Relaxed structures: VSe2

One point defect at a time was put into VSe2: Se interstitial; O interstitial; H interstitial. The perfect cell has 24 atoms. Its lattice was held, and the atoms relaxed.

VSe2 (P63/mmc), spin-polarized, relaxed in r2SCAN+D3(BJ):
{"group": "P6_3/mmc", "cell": {"a": 3.331, "c": 12.666}, "sites": [["Se", "4f", "1/3", "2/3", 0.6254], ["V", "2b", 0, 0, 0.25]]}

A neutral Se interstitial in VSe2 (P63/mmc), 24-atom cell, spin-polarized, relaxed in r2SCAN+D3(BJ):
{"group": "P-3m1", "cell": {"a": 6.663, "c": 12.666}, "sites": [["Se", "1b", 0, 0, 0.5], ["Se", "2d", "1/3", "2/3", 0.6391], ["Se", "2d", "1/3", "2/3", 0.8899], ["Se", "6i", 0.167, 0.3339, 0.1113], ["Se", "6i", 0.1708, 0.3417, 0.3547], ["V", "2c", 0, 0, 0.2313], ["V", "6i", 0.0053, 0.5027, 0.7659]]}

A neutral Se interstitial in VSe2 (P63/mmc), 24-atom cell, spin-polarized, relaxed in rVV10:
{"group": "P-3m1", "cell": {"a": 6.774, "c": 12.572}, "sites": [["Se", "1b", 0, 0, 0.5], ["Se", "2d", "1/3", "2/3", 0.628], ["Se", "2d", "1/3", "2/3", 0.8949], ["Se", "6i", 0.1671, 0.3342, 0.1138], ["Se", "6i", 0.1721, 0.3442, 0.3577], ["V", "2c", 0, 0, 0.2345], ["V", "6i", 0.0214, 0.5107, 0.7636]]}

A neutral O interstitial in VSe2 (P63/mmc), 24-atom cell, spin-polarized, relaxed in r2SCAN+D3(BJ):
{"group": "P-3m1", "cell": {"a": 6.663, "c": 12.666}, "sites": [["O", "1b", 0, 0, 0.5], ["Se", "2d", "1/3", "2/3", 0.631], ["Se", "2d", "1/3", "2/3", 0.8812], ["Se", "6i", 0.167, 0.334, 0.1194], ["Se", "6i", 0.1672, 0.3345, 0.3667], ["V", "2c", 0, 0, 0.242], ["V", "6i", 0.0013, 0.5007, 0.7572]]}

A neutral O interstitial in VSe2 (P63/mmc), 24-atom cell, spin-polarized, relaxed in rVV10:
{"group": "P-3m1", "cell": {"a": 6.774, "c": 12.572}, "sites": [["O", "1b", 0, 0, 0.5], ["Se", "2d", "1/3", "2/3", 0.6254], ["Se", "2d", "1/3", "2/3", 0.8812], ["Se", "6i", 0.1662, 0.3324, 0.3699], ["Se", "6i", 0.1678, 0.3356, 0.1174], ["V", "2c", 0, 0, 0.239], ["V", "6i", 0.0011, 0.5006, 0.7536]]}

A neutral H interstitial in VSe2 (P63/mmc), 24-atom cell, spin-polarized, relaxed in r2SCAN+D3(BJ):
{"group": "P-6m2", "cell": {"a": 6.663, "c": 12.666}, "sites": [["H", "1e", "2/3", "1/3", 0], ["Se", "2g", 0, 0, 0.1208], ["Se", "2i", "2/3", "1/3", 0.3753], ["Se", "6n", 0.0051, 0.5026, 0.1272], ["Se", "6n", 0.1666, 0.3331, 0.3754], ["V", "1c", "1/3", "2/3", 0], ["V", "1d", "1/3", "2/3", 0.5], ["V", "3j", 0.3463, 0.1732, 0], ["V", "3k", 0.3334, 0.1667, 0.5]]}

A neutral H interstitial in VSe2 (P63/mmc), 24-atom cell, spin-polarized, relaxed in rVV10:
{"group": "P-6m2", "cell": {"a": 6.774, "c": 12.572}, "sites": [["H", "1e", "2/3", "1/3", 0], ["Se", "2g", 0, 0, 0.123], ["Se", "2i", "2/3", "1/3", 0.3728], ["Se", "6n", 0.0057, 0.5029, 0.13], ["Se", "6n", 0.1665, 0.3331, 0.3728], ["V", "1c", "1/3", "2/3", 0], ["V", "1d", "1/3", "2/3", 0.5], ["V", "3j", 0.3471, 0.1735, 0], ["V", "3k", 0.3334, 0.1667, 0.5]]}
